Relaxed structures: La2Ni2GeAs

In La2Ni2GeAs, every Ge atom was replaced by Si or Ga. Each began in the structure of La2Ni2GeAs, and the atoms and the lattice relaxed within its symmetry.

La2Ni2GeAs (P-6m2), relaxed in vdW-DF3-opt2 (Quantum ESPRESSO):
{"group": "P-6m2", "cell": {"a": 4.149, "c": 8.306}, "sites": [["As", "1c", "1/3", "2/3", 0], ["Ge", "1b", 0, 0, 0.5], ["La", "2i", "2/3", "1/3", 0.2501], ["Ni", "1a", 0, 0, 0], ["Ni", "1d", "1/3", "2/3", 0.5]]}

La2Ni2GeAs (P-6m2), relaxed in HSEsol (our DFT code):
{"group": "P-6m2", "cell": {"a": 4.122, "c": 8.253}, "sites": [["As", "1c", "1/3", "2/3", 0], ["Ge", "1b", 0, 0, 0.5], ["La", "2i", "2/3", "1/3", 0.2485], ["Ni", "1a", 0, 0, 0], ["Ni", "1d", "1/3", "2/3", 0.5]]}

La2Ni2SiAs (P-6m2), relaxed in PBEsol (our DFT code):
{"group": "P-6m2", "cell": {"a": 4.067, "c": 8.348}, "sites": [["As", "1c", "1/3", "2/3", 0], ["La", "2i", "2/3", "1/3", 0.2515], ["Ni", "1a", 0, 0, 0], ["Ni", "1d", "1/3", "2/3", 0.5], ["Si", "1b", 0, 0, 0.5]]}

La2Ni2SiAs (P-6m2), relaxed in vdW-DF3-opt2 (Quantum ESPRESSO):
{"group": "P-6m2", "cell": {"a": 4.106, "c": 8.375}, "sites": [["As", "1c", "1/3", "2/3", 0], ["La", "2i", "2/3", "1/3", 0.252], ["Ni", "1a", 0, 0, 0], ["Ni", "1d", "1/3", "2/3", 0.5], ["Si", "1b", 0, 0, 0.5]]}

La2Ni2SiAs (P-6m2), relaxed in HSE06 (our DFT code):
{"group": "P-6m2", "cell": {"a": 4.123, "c": 8.359}, "sites": [["As", "1c", "1/3", "2/3", 0], ["La", "2i", "2/3", "1/3", 0.2512], ["Ni", "1a", 0, 0, 0], ["Ni", "1d", "1/3", "2/3", 0.5], ["Si", "1b", 0, 0, 0.5]]}

La2Ni2GaAs (P-6m2), relaxed in PBEsol (our DFT code):
{"group": "P-6m2", "cell": {"a": 4.118, "c": 8.329}, "sites": [["As", "1c", "1/3", "2/3", 0], ["Ga", "1b", 0, 0, 0.5], ["La", "2i", "2/3", "1/3", 0.2438], ["Ni", "1a", 0, 0, 0], ["Ni", "1d", "1/3", "2/3", 0.5]]}

La2Ni2GaAs (P-6m2), relaxed in vdW-DF3-opt2 (Quantum ESPRESSO):
{"group": "P-6m2", "cell": {"a": 4.154, "c": 8.359}, "sites": [["As", "1c", "1/3", "2/3", 0], ["Ga", "1b", 0, 0, 0.5], ["La", "2i", "2/3", "1/3", 0.2448], ["Ni", "1a", 0, 0, 0], ["Ni", "1d", "1/3", "2/3", 0.5]]}

La2Ni2GaAs (P-6m2), relaxed in HSEsol (our DFT code):
{"group": "P-6m2", "cell": {"a": 4.136, "c": 8.283}, "sites": [["As", "1c", "1/3", "2/3", 0], ["Ga", "1b", 0, 0, 0.5], ["La", "2i", "2/3", "1/3", 0.2401], ["Ni", "1a", 0, 0, 0], ["Ni", "1d", "1/3", "2/3", 0.5]]}

La2Ni2GaAs (P-6m2), relaxed in HSE06 (our DFT code):
{"group": "P-6m2", "cell": {"a": 4.18, "c": 8.365}, "sites": [["As", "1c", "1/3", "2/3", 0], ["Ga", "1b", 0, 0, 0.5], ["La", "2i", "2/3", "1/3", 0.2393], ["Ni", "1a", 0, 0, 0], ["Ni", "1d", "1/3", "2/3", 0.5]]}
